Crystal record: Na3Tl3FeO4 (P63mc)

The starting structure is that of Na6MnO4 (P63mc), with Mn replaced by Fe, and the Na on one of its sites replaced by Tl.

Method
VASP relaxed the atoms and the lattice in PBE+U, with PBE PAW potentials (O, Na_pv, Fe_pv, Tl_d), a 520 eV cutoff, Gaussian smearing of 0.05 eV, U = 5.3 eV on Fe d and 3×3×4 k-points along the computed cell's own vectors. r2SCAN was run once at that geometry, with no U, from the same starting spins. The spins are collinear and spin–orbit coupling is left out, so no moment has an orbital part. An atom's moment is the part within a sphere round it, so the atoms' moments needn't add up to the cell's. In a test, such moments on V to Ni lay typically 0.2 to 0.4 μB from measured ordered moments. In a test, a search of spin orders like the one below ended with antiparallel spins for three in four known antiferromagnets, and with parallel ones for seven in eight ferromagnets.

Computing times, on virtual CPUs of a shared Intel Xeon server
Method | k-points | Work | Runs | Total CPU time
PBE+U (VASP) | 3×3×4 | 1 cell of 22 atoms, relaxed | 7 | 3 h
r2SCAN (VASP) | 3×3×4 | 1 cell of 22 atoms, fixed geometry | 1 | 47 min
A total includes any relaxation, mostly from another method's geometry, and further runs for band edges, spin states, other properties or references, whose cells and meshes can differ.

A machine-learned potential finds that the relaxed structure, once disturbed, distorts and gains about 70 meV per atom or more. In a metal, r2SCAN tends to overstate moments. The PBE+U formation energy is against the pure elements, each relaxed by the same method but with no U on Fe. It includes the fitted corrections of Wang et al. (2021) that the Materials Project uses: −0.687 eV for each O and −2.256 eV for each Fe. In a test on known compounds, such values lay typically 0.05 eV per atom from measured enthalpies, and over 0.18 in one case of ten. It doesn't show whether the crystal is stable against other compounds.

Structure
The crystal is hexagonal (P63mc). Its 22-atom cell in POSCAR format:
Na3Tl3FeO4
1.0
8.9607 0 0
-4.4803 7.7602 0
0 0 5.8648
O Na Fe Tl
8 6 2 6
Direct
0.6667 0.3333 0.8932
0.3333 0.6667 0.3932
0.22 0.78 0.8497
0.44 0.22 0.3497
0.78 0.56 0.3497
0.22 0.44 0.8497
0.56 0.78 0.8497
0.78 0.22 0.3497
0.5523 0.1047 0.6369
0.4477 0.5523 0.1369
0.8953 0.4477 0.6369
0.5523 0.4477 0.6369
0.1047 0.5523 0.1369
0.4477 0.8953 0.1369
0.6667 0.3333 0.2142
0.3333 0.6667 0.7142
0.127 0.873 0.5086
0.254 0.127 0.0086
0.873 0.746 0.0086
0.873 0.127 0.0086
0.746 0.873 0.5086
0.127 0.254 0.5086

Spin moments in μB, in the same order of atoms:
PBE+U: 0.18 −0.18 −0.13 0.13 0.13 −0.13 −0.13 0.13 0.00 0.00 0.00 0.00 0.00 0.00 4.14 −4.14 0.00 0.00 0.00 0.00 0.00 0.00
r2SCAN: 0.24 −0.24 −0.18 0.18 0.18 −0.18 −0.18 0.18 0.00 0.00 0.00 0.00 0.00 0.00 3.91 −3.91 −0.01 0.01 0.01 0.01 −0.01 −0.01

Results
Net spin moment of the 22-atom cell: PBE+U gives 0.00 μB, r2SCAN gives 0.00 μB
Formation energy: PBE+U gives −1.154 eV/atom
Volume: PBE+U gives 18.54 Å³ per atom

In PBE+U the state given has antiparallel spins that cancel, and no gap or one of under 0.1 eV. Its spins started with sizes of 5 μB on Fe. The crystal was first relaxed from a start with parallel spins, and one other pattern of signs was then tried at that geometry. That lay 3 meV per atom of Fe below the first state, so it was relaxed in its turn and is the one given. The first had parallel spins, with a net moment of 10.10 μB for this cell. So small a difference leaves the true order open. The relaxation kept the symmetry of the atoms and their starting spins. Any distortions of under 0.02 Å were then averaged out.